Relaxed structures: PtCoOSe

Films of PtCoOSe with (11-20) faces were cut to different thicknesses. Each has the bulk's composition, and bare surfaces. Indices refer to the conventional cell of the ordered crystal (R3m). The in-plane lattice was held at the bulk's, and all atoms relaxed.

The (11-20) surface of PtCoOSe (R3m), 9.4 Å film, relaxed in PBE (VASP):
24
Lattice="6.9078 0.0013 0 -1.4274 5.2461 0 0 0 20.8529" pbc="T T F"
Se 4.425 1.45 6.182
Pt -0.309 2.193 6.523
O 1.482 3.088 6.459
Co 2.881 2.571 7.51
Co 0.772 3.954 7.887
Se 3.427 4.83 7.881
Pt 0.176 0.253 8.22
O 2.183 0.669 8.152
Se 4.108 2.475 9.503
Co 3.362 0.359 9.701
O 1.336 3.781 9.84
Pt -0.608 3.238 9.91
Pt 0.105 0.615 10.943
O 2.049 1.158 11.013
Co 2.648 2.982 11.152
Se 3.394 5.098 11.35
Pt -0.538 2.877 12.633
O 1.47 3.292 12.701
Co 1.486 1.331 12.966
Se 4.141 2.207 12.971
Co 2.168 5.194 13.343
Pt -1.023 4.816 14.33
O 2.196 0.464 14.394
Se 3.711 4.073 14.671
